Tetragonal In2GaAl2N5 from first principles

The starting structure is that of AlN (F-43m), with 1/5 of the Al replaced by Ga and 2/5 of the Al replaced by In in one ordered arrangement.

How was it computed?
r2SCAN: meta-GGA DFT (VASP), gave the structure
PBEsol: plane-wave DFT (VASP), relaxed for itself
PET-OMAD-S: machine-learned potential, relaxed for itself

Computing times, on virtual CPUs of a shared Intel Xeon server
Method | k-points | One run
r2SCAN (VASP) | 8×8×8 | 5.1 min on 1 CPU
PBEsol (VASP) | 8×8×8 | 2.3 min on 1 CPU
r2SCAN+rVV10 (VASP) | 8×8×8 | 5.1 min on 2 CPUs
PET-OMAD-S | n/a | under 1 s on 1 CPU
One run is the wall time to compute the 10-atom cell from scratch, at fixed geometry with those k-points, plus any analysis of its bands, orbitals and charges, which differs between methods.

Where are the atoms?
The crystal is tetragonal (I-4m2). Its primitive cell in POSCAR format:
In2GaAl2N5
1.0
0 -3.275 0
-3.275 0 0
-1.6375 1.6375 -11.6767
N Al Ga In
5 2 1 2
Direct
0.75 0.75 0.5
0.3674 0.1326 0.7349
0.9526 0.5474 0.9052
0.5474 0.9526 0.0948
0.1326 0.3674 0.2651
0.4098 0.5902 0.8196
0.5902 0.4098 0.1804
0 0 0
0.1917 0.8083 0.3835
0.8083 0.1917 0.6165

Al has 4 N at 1.91 to 1.92 Å; In has 4 N at 2.13 to 2.14 Å; Ga has 4 N at 1.98 Å.

What is known of its stability?
At 0 K, PET-OMAD-S finds no imaginary vibration in a supercell of 40 atoms.

What does the calculation predict?
Band gap (eV): r2SCAN gives 1.37, PBEsol gives 0.97
Formation energy (eV/atom): r2SCAN gives −0.790, PBEsol gives −0.680, PET-OMAD-S gives −0.668
Volume per atom (Å³): r2SCAN gives 12.52, PBEsol gives 12.49, PET-OMAD-S gives 12.51
Bulk modulus (GPa): PET-OMAD-S gives 164
Harmonic-mean electron mass (m_e): r2SCAN gives 0.187, PBEsol gives 0.154
Harmonic-mean hole mass (m_e): r2SCAN gives 0.45, PBEsol gives 0.37

In r2SCAN the gap is direct; the valence edge is mainly N p; the conduction edge is mainly N s and In s.